Computed properties of YBi2 (Cmcm)

YBi2 was derived from CaBi2 (Cmcm) by replacing Ca by Y.

Method
Structure relaxed by r2SCAN in the program VASP. Also run on that structure: all-electron LDA (FLEUR). Relaxed separately: PBEsol (VASP) and the machine-learned potential PET-OMat-S.

Computing times, on virtual CPUs of a shared Intel Xeon server
Method | k-points | One run
r2SCAN (VASP) | 9×9×9 | not given
PBEsol (VASP) | 9×9×9 | not given
LDA (FLEUR) | 9×9×9 | 4.2 min on 4 CPUs
PET-OMat-S | n/a | under 1 s on 1 CPU
One run is the wall time to compute the 6-atom cell from scratch, at fixed geometry with those k-points, plus any analysis of its bands, orbitals and charges, which differs between methods.

A machine-learned potential finds that this structure, once disturbed, distorts and gains at least 5 meV per atom. In a related crystal, the density of states at E_F still moved on a denser k-mesh. The density of states is a broadened average over interpolated bands, and can be 20% or more from the value at the Fermi level itself.

Structure
Orthorhombic, Cmcm (No. 63), with a = 4.484 Å, b = 17.325 Å, c = 4.597 Å
Y 4c (0, 0.1031, 1/4)
Bi 4c (0, 0.4285, 1/4), 4c (0, 0.7499, 1/4)

Properties
Method | Formation energy (eV/atom) | Volume per atom (Å³) | Density of states at E_F (states/eV per atom)
r2SCAN | −0.626 | 29.76 | 0.45
PBEsol | −0.616 | 28.47 | 0.53
PET-OMat-S | −0.514 | 30.04 | n/a
LDA | n/a | n/a | 0.52

It has no band gap in r2SCAN, and the states at the Fermi level are mainly Bi p and Y d. Local-orbital BLYP in the program SIESTA disagrees on the volume per atom, giving 32.63 Å³.

Stability
At 0 K, PET-OMat-S finds a vibration that is very soft or unstable.